Hexagonal Cu3O2Se from first principles

This crystal was built from Cu3S2Se (P-6m2; itself made from CuS by substitution) by replacing S by O.

Method
The geometry is from PBEsol (GPAW, 800 eV cutoff) under symmetry constraints. Values from the machine-learned potential SevenNet-l3i5 follow a separate relaxation.

Computing times, on virtual CPUs of a shared server
Method | k-points | One run
PBEsol (GPAW) | 11×11×2 | 2.5 min on 8 CPUs
SevenNet-l3i5 | n/a | under 1 s on 1 CPU
One run is the wall time to compute the 12-atom cell from scratch, at fixed geometry with those k-points, plus any analysis of its bands, orbitals and charges, which differs between methods.

A machine-learned potential finds that this structure, once disturbed, distorts and gains at least 108 meV per atom. The density of states is a broadened average over interpolated bands, and can be 20% or more from the value at the Fermi level itself. The orbitals' densities at the program's own Fermi level add up to more than the PBEsol density of states. Two such values in three are over 10% too low, and some by half.

Structure
The crystal is hexagonal (P-6m2). Its primitive cell in extended XYZ format, in Å:
12
Lattice="1.7377 -3.0097 0 1.7377 3.0097 0 0 0 15.3899" pbc="T T T"
O 0 0 2.742
O 0 0 12.648
O 1.738 -1.003 7.695
O 1.738 1.003 0
Cu 1.738 1.003 1.991
Cu 1.738 -1.003 9.659
Cu 1.738 -1.003 5.731
Cu 1.738 1.003 13.399
Cu 1.738 -1.003 0
Cu 1.738 1.003 7.695
Se 0 0 10.81
Se 0 0 4.58

Properties
Formation energy (eV/atom): PBEsol gives −0.175, SevenNet-l3i5 gives −0.245
Volume per atom (Å³): PBEsol gives 13.41, SevenNet-l3i5 gives 13.83
Density of states within 0.4 eV of E_F (states/eV per atom): PBEsol gives 0.52

It has no band gap in PBEsol.

Stability
At 0 K, SevenNet-l3i5 finds it unstable, with imaginary vibration at the zone centre (down to 76i cm⁻¹).